Relaxed structures: NaHgSe

Films of NaHgSe with (010) faces were cut to different thicknesses. Each has the bulk's composition, and bare surfaces. Indices refer to the conventional cell of the ordered crystal (C2/m). The in-plane lattice was held at the bulk's, and all atoms relaxed.

The (010) surface of NaHgSe (C2/m), 5.4 Å film, relaxed in HSE06:
12
Lattice="9.1149 0.4151 0 -0.1249 7.5564 0 0 0 15.6813" pbc="T T F"
Hg 3.547 1.041 6.546
Na 8.001 2.548 6.517
Na 0.989 5.424 6.517
Hg 5.443 6.931 6.546
Se 1.704 2.68 6.604
Se 7.286 5.292 6.604
Se 7.349 1.513 9.078
Hg 5.505 3.153 9.136
Hg 3.485 4.819 9.136
Se 1.641 6.458 9.078
Na 1.052 1.645 9.164
Na 7.938 6.326 9.164

The (010) surface of NaHgSe (C2/m), 5.4 Å film, relaxed in PBEsol:
12
Lattice="8.4143 0.0017 0 -0.4379 7.2996 0 0 0 15.6813" pbc="T T F"
Na 7.242 1.897 6.443
Na 0.734 5.404 6.443
Se 1.567 2.702 6.642
Se 6.409 4.599 6.642
Hg 3.272 0.904 6.693
Hg 4.704 6.397 6.693
Se 6.628 0.949 9.039
Hg 4.923 2.747 8.988
Hg 3.053 4.554 8.988
Se 1.348 6.352 9.039
Na 0.953 1.754 9.238
Na 7.023 5.547 9.238

The (010) surface of NaHgSe (C2/m), 5.4 Å film, relaxed in r2SCAN:
12
Lattice="8.7057 0.0511 0 -0.4102 7.3184 0 0 0 15.6813" pbc="T T F"
Na 7.513 2.019 6.473
Na 0.783 5.351 6.473
Hg 3.392 0.91 6.619
Se 1.602 2.63 6.591
Se 6.694 4.74 6.591
Hg 4.904 6.46 6.619
Se 6.899 1.081 9.091
Hg 5.109 2.8 9.062
Hg 3.186 4.569 9.062
Se 1.396 6.289 9.091
Na 0.988 1.692 9.208
Na 7.307 5.678 9.208

The (010) surface of NaHgSe (C2/m), 8.0 Å film, relaxed in HSE06:
18
Lattice="9.1149 0.4151 0 -0.1249 7.5564 0 0 0 18.3626" pbc="T T F"
Hg 3.555 1.056 6.446
Hg 5.435 6.915 6.446
Se 1.682 2.655 6.493
Se 7.308 5.316 6.493
Na 7.988 2.553 6.575
Na 1.002 5.419 6.575
Se 7.364 1.514 9.181
Na 1.191 1.767 9.181
Hg 5.531 3.197 9.181
Hg 3.459 4.775 9.181
Na 7.799 6.205 9.181
Se 1.626 6.458 9.181
Na 7.988 2.553 11.787
Na 1.002 5.419 11.787
Hg 3.555 1.056 11.917
Se 1.682 2.655 11.869
Se 7.308 5.316 11.869
Hg 5.435 6.915 11.917

The (010) surface of NaHgSe (C2/m), 8.0 Å film, relaxed in PBEsol:
18
Lattice="8.4143 0.0017 0 -0.4379 7.2996 0 0 0 18.3626" pbc="T T F"
Na 7.117 1.907 6.501
Se 1.48 2.619 6.518
Se 6.497 4.682 6.518
Na 0.859 5.394 6.501
Hg 3.269 0.914 6.692
Hg 4.708 6.387 6.692
Se 6.571 0.888 9.181
Na 0.921 1.884 9.181
Hg 4.916 2.754 9.181
Hg 3.06 4.548 9.181
Na 7.056 5.417 9.181
Se 1.406 6.413 9.181
Hg 3.269 0.914 11.67
Hg 4.708 6.387 11.67
Se 1.48 2.619 11.845
Se 6.497 4.682 11.845
Na 7.117 1.907 11.862
Na 0.859 5.394 11.862

The (010) surface of NaHgSe (C2/m), 8.0 Å film, relaxed in r2SCAN:
18
Lattice="8.7057 0.0511 0 -0.4102 7.3184 0 0 0 18.3626" pbc="T T F"
Na 7.445 2.025 6.512
Se 1.548 2.579 6.496
Se 6.747 4.79 6.496
Na 0.85 5.344 6.512
Hg 3.39 0.918 6.601
Hg 4.906 6.452 6.601
Se 6.866 1.037 9.181
Na 1.009 1.798 9.181
Hg 5.116 2.824 9.181
Hg 3.18 4.546 9.181
Na 7.286 5.571 9.181
Se 1.43 6.332 9.181
Hg 3.39 0.918 11.762
Hg 4.906 6.452 11.762
Na 7.445 2.025 11.851
Se 1.548 2.579 11.867
Se 6.747 4.79 11.867
Na 0.85 5.344 11.851

The (010) surface of NaHgSe (C2/m), 10.7 Å film, relaxed in HSE06:
24
Lattice="9.1149 0.4151 0 -0.1249 7.5564 0 0 0 21.0439" pbc="T T F"
Hg 3.555 1.054 6.498
Se 1.695 2.672 6.535
Se 7.295 5.299 6.535
Hg 5.435 6.918 6.498
Na 8.007 2.547 6.552
Na 0.983 5.424 6.552
Se 7.353 1.494 9.131
Hg 5.52 3.18 9.142
Hg 3.47 4.791 9.142
Se 1.637 6.478 9.131
Na 1.155 1.78 9.211
Na 7.835 6.192 9.211
Na 7.898 2.414 11.833
Na 1.092 5.558 11.833
Hg 3.532 1.013 11.901
Se 1.699 2.7 11.912
Se 7.291 5.272 11.912
Hg 5.458 6.958 11.901
Se 7.357 1.521 14.509
Na 1.045 1.646 14.492
Hg 5.498 3.139 14.546
Hg 3.492 4.832 14.546
Na 7.945 6.326 14.492
Se 1.633 6.45 14.509

The (010) surface of NaHgSe (C2/m), 10.7 Å film, relaxed in PBEsol:
24
Lattice="8.4143 0.0017 0 -0.4379 7.2996 0 0 0 21.0439" pbc="T T F"
Na 7.164 1.906 6.493
Se 1.51 2.644 6.537
Se 6.466 4.657 6.537
Na 0.813 5.395 6.493
Hg 3.278 0.919 6.679
Hg 4.699 6.382 6.679
Se 6.618 0.914 9.142
Se 1.358 6.387 9.142
Na 1.001 1.878 9.208
Hg 4.913 2.742 9.176
Hg 3.063 4.559 9.176
Na 6.975 5.423 9.208
Na 7.194 1.773 11.836
Na 0.782 5.528 11.836
Hg 3.282 0.909 11.868
Se 1.577 2.737 11.902
Se 6.399 4.564 11.902
Hg 4.694 6.392 11.868
Hg 4.918 2.732 14.365
Hg 3.059 4.569 14.365
Se 6.685 1.007 14.507
Se 1.291 6.294 14.507
Na 1.031 1.745 14.551
Na 6.945 5.556 14.551

The (010) surface of NaHgSe (C2/m), 10.7 Å film, relaxed in r2SCAN:
24
Lattice="8.7057 0.0511 0 -0.4102 7.3184 0 0 0 21.0439" pbc="T T F"
Na 7.473 2.024 6.494
Se 1.567 2.597 6.508
Se 6.728 4.773 6.508
Na 0.823 5.346 6.494
Hg 3.395 0.921 6.588
Hg 4.9 6.449 6.588
Se 6.891 1.048 9.144
Se 1.404 6.322 9.144
Na 1.045 1.8 9.195
Hg 5.111 2.811 9.172
Hg 3.185 4.558 9.172
Na 7.25 5.57 9.195
Na 7.456 1.911 11.849
Na 0.84 5.459 11.849
Hg 3.39 0.899 11.872
Se 1.609 2.663 11.9
Se 6.686 4.707 11.9
Hg 4.906 6.471 11.872
Se 6.933 1.114 14.536
Na 1.028 1.686 14.549
Hg 5.106 2.789 14.456
Hg 3.19 4.58 14.456
Na 7.268 5.683 14.549
Se 1.362 6.256 14.536

The (010) surface of NaHgSe (C2/m), 13.4 Å film, relaxed in HSE06:
30
Lattice="9.1149 0.4151 0 -0.1249 7.5564 0 0 0 23.7252" pbc="T T F"
Hg 3.553 1.053 6.485
Se 1.683 2.661 6.51
Se 7.307 5.311 6.51
Hg 5.437 6.918 6.485
Na 7.988 2.548 6.561
Na 1.002 5.423 6.561
Se 7.353 1.494 9.157
Na 1.146 1.779 9.185
Hg 5.523 3.184 9.173
Hg 3.467 4.788 9.173
Na 7.844 6.192 9.185
Se 1.637 6.477 9.157
Hg 3.543 1.031 11.863
Na 7.926 2.403 11.863
Se 1.703 2.709 11.863
Se 7.287 5.263 11.863
Na 1.064 5.568 11.863
Hg 5.447 6.941 11.863
Na 1.146 1.779 14.54
Na 7.844 6.192 14.54
Se 7.353 1.494 14.568
Hg 5.523 3.184 14.552
Hg 3.467 4.788 14.552
Se 1.637 6.477 14.568
Hg 3.553 1.053 17.24
Na 7.988 2.548 17.164
Se 1.683 2.661 17.215
Se 7.307 5.311 17.215
Na 1.002 5.423 17.164
Hg 5.437 6.918 17.24

The (010) surface of NaHgSe (C2/m), 13.4 Å film, relaxed in PBEsol:
30
Lattice="8.4143 0.0017 0 -0.4379 7.2996 0 0 0 23.7252" pbc="T T F"
Na 7.152 1.904 6.492
Se 1.503 2.64 6.533
Se 6.473 4.661 6.533
Na 0.824 5.397 6.492
Hg 3.275 0.918 6.684
Hg 4.702 6.384 6.684
Se 6.598 0.902 9.148
Se 1.379 6.399 9.148
Na 0.962 1.873 9.195
Hg 4.912 2.744 9.158
Hg 3.064 4.557 9.158
Na 7.014 5.429 9.195
Hg 3.284 0.92 11.863
Na 7.112 1.781 11.863
Se 1.527 2.707 11.863
Se 6.45 4.594 11.863
Na 0.864 5.52 11.863
Hg 4.693 6.381 11.863
Na 0.962 1.873 14.531
Na 7.014 5.429 14.531
Se 6.598 0.902 14.577
Hg 4.912 2.744 14.567
Hg 3.064 4.557 14.567
Se 1.379 6.399 14.577
Hg 3.275 0.918 17.041
Hg 4.702 6.384 17.041
Na 7.152 1.904 17.233
Se 1.503 2.64 17.192
Se 6.473 4.661 17.192
Na 0.824 5.397 17.233

The (010) surface of NaHgSe (C2/m), 13.4 Å film, relaxed in r2SCAN:
30
Lattice="8.7057 0.0511 0 -0.4102 7.3184 0 0 0 23.7252" pbc="T T F"
Na 7.463 2.024 6.49
Se 1.561 2.592 6.494
Se 6.734 4.778 6.494
Na 0.832 5.346 6.49
Hg 3.393 0.919 6.585
Hg 4.903 6.45 6.585
Se 6.88 1.041 9.145
Se 1.415 6.329 9.145
Na 1.024 1.797 9.177
Hg 5.11 2.812 9.161
Hg 3.185 4.557 9.161
Na 7.272 5.573 9.177
Hg 3.395 0.912 11.863
Na 7.42 1.909 11.863
Se 1.584 2.651 11.863
Se 6.712 4.718 11.863
Na 0.875 5.461 11.863
Hg 4.9 6.457 11.863
Na 1.024 1.797 14.548
Na 7.272 5.573 14.548
Se 6.88 1.041 14.58
Hg 5.11 2.812 14.564
Hg 3.185 4.557 14.564
Se 1.415 6.329 14.58
Hg 3.393 0.919 17.141
Hg 4.903 6.45 17.141
Na 7.463 2.024 17.235
Se 1.561 2.592 17.231
Se 6.734 4.778 17.231
Na 0.832 5.346 17.235
